Monoclinic LiSe8 from first principles

This crystal was derived from LiO8 (Cm) by replacing O by Se.

How was it computed?
Structure relaxed by r2SCAN in the program VASP. Also run on that structure: the hybrid HSE06 (VASP). Relaxed separately: PBEsol (VASP).

Computing times, on virtual CPUs of a shared Intel Xeon server
Method | k-points | One run
r2SCAN (VASP) | 6×6×6 | 7.5 min on 2 CPUs
PBEsol (VASP) | 6×6×6 | 4.6 min on 1 CPU
rMS-RPBEl (VASP) | 6×6×6 | 4.3 min on 4 CPUs
LAK (VASP) | 6×6×6 | 5.8 min on 4 CPUs
HSE06 (VASP) | 6×6×6 | 21 min on 16 CPUs
One run is the wall time to compute the 9-atom cell from scratch, at fixed geometry with those k-points, plus any analysis of its bands, orbitals and charges, which differs between methods. HSE06 (VASP) takes its exact exchange from every second k-point along each axis.

An atom moved by 1.6 Å as the cell relaxed, so its bonds may not be those that it was built with. The cell's proportions changed by 72% as it relaxed. A machine-learned potential finds that this structure, once disturbed, distorts and gains at least 54 meV per atom. HSE06 tends to make a metal's bands too wide and its moments too large, so a GGA is often nearer to measurement. The density of states is a broadened average over interpolated bands, and can be 20% or more from the value at the Fermi level itself. A review of the runs doubts the density of states from r2SCAN (VASP), rMS-RPBEl (VASP), LAK (VASP) and HSE06 (VASP), as the average over energy may be far from the value at the Fermi level itself, and can even change the other way.

Where are the atoms?
The crystal is monoclinic (Cm). Its primitive cell in extended XYZ format, in Å:
9
Lattice="5.0761 -4.6785 1.3185 5.0761 4.6785 1.3185 -2.5984 0 5.1511" pbc="T T T"
Li 0.738 0 0.988
Se -0.77 0 3.179
Se 2.819 0 2.658
Se 1.739 0 6.194
Se 7.244 0 6.453
Se 6.381 -2.118 2.118
Se 6.381 2.118 2.118
Se 0.378 2.08 4.577
Se 0.378 -2.08 4.577

What does the calculation predict?
Formation energy (eV/atom): r2SCAN gives −0.073, PBEsol gives −0.042
Volume per atom (Å³): r2SCAN gives 30.75, PBEsol gives 26.96
Density of states at E_F (states/eV per atom): r2SCAN gives 0.26, HSE06 gives 0.18, PBEsol gives 0.35

It has no band gap in r2SCAN, and the states at the Fermi level are mainly Se p. It has none in HSE06 either. Local-orbital PBEsol in the program SIESTA has no result, as its relaxation didn't settle in 14 steps.

What is known of its stability?
At 0 K, the machine-learned potential MACE-MPA-0 finds it unstable, with imaginary vibration at the zone centre (down to 86i cm⁻¹).